Monoclinic Hf4PdPtNi2Si4 from first principles

This crystal was modelled from Hf2PtNiSi2 (R3m; itself made from TiPtGe by substitution) by replacing 50% of the Pt by Pd in an ordered pattern.

The geometry is from HSE06 (our DFT code, 420 eV cutoff) under symmetry constraints. Values from r2SCAN (our DFT code), the machine-learned potential MACE-MPA-0 and r2SCAN-L (VASP) follow a separate relaxation.

Computing times, on virtual CPUs of a shared AMD EPYC server
Method | k-points | One run
HSE06 (our DFT code) | 4×2×2 | 2.1 min on 1 CPU
r2SCAN (our DFT code) | 7×4×4 | 2.6 min on 1 CPU
r2SCAN-L (VASP) | 7×4×4 | not given
LAK (VASP) | 7×4×4 | not given
HISS (our DFT code) | 4×2×2 | 2.2 min on 1 CPU
MACE-MPA-0 | n/a | under 1 s on 1 CPU
One run is the wall time to compute the 12-atom cell from scratch, at fixed geometry with those k-points, plus any analysis of its bands, orbitals and charges, which differs between methods. Semilocal runs correct the energies, forces and stresses of HSE06 (our DFT code) and HISS (our DFT code) for a coarse k-mesh, and a single run's time leaves them out.

The properties listed below are for a state with no moment on Ni. Spin-orbit coupling is left out of the properties listed below, though the crystal holds Pt. r2SCAN-L is an orbital-free form of r2SCAN, which takes the density's Laplacian in place of the kinetic energy density. r2SCAN-L typically makes a semiconductor's gap 0.8 eV too narrow. The HSE06 k-mesh is coarse, which can put its gap about 0.05 eV off.

Monoclinic, Pm (No. 6), with a = 7.237 Å, b = 4.179 Å, c = 7.240 Å, β = 109.5°
Si 1a (0.753, 0, 0.257), 1b (0.252, 1/2, 0.258), 1a (0.247, 0, 0.739), 1b (0.746, 1/2, 0.740)
Ni 1a (0.125, 0, 0.377), 1b (0.627, 1/2, 0.377)
Hf 1a (0.007, 0, 0.012), 1b (0.502, 1/2, 0.013), 1b (0.997, 1/2, 0.491), 1a (0.496, 0, 0.488)
Pd 1b (0.124, 1/2, 0.873)
Pt 1a (0.626, 0, 0.874)

Property | HSE06 | r2SCAN | MACE-MPA-0 | r2SCAN-L
Band gap (eV) | 0.86 | 0.70 | n/a | 0.62
Formation energy (eV/atom) | −0.924 | −0.875 | −0.799 | −0.777
Volume per atom (Å³) | 17.20 | 17.21 | 17.33 | 17.28
Bulk modulus (GPa) | 164 | 164 | 160 | n/a
Harmonic-mean electron mass (m_e) | 0.658 | 0.828 | n/a | 0.859
Harmonic-mean hole mass (m_e) | 0.54 | 0.62 | n/a | 0.63
Shear modulus (GPa) | 82 | 80 | 61 | n/a

In HSE06 the gap is indirect.

At 0 K, PBEsol in our DFT code finds no imaginary vibration at the zone centre.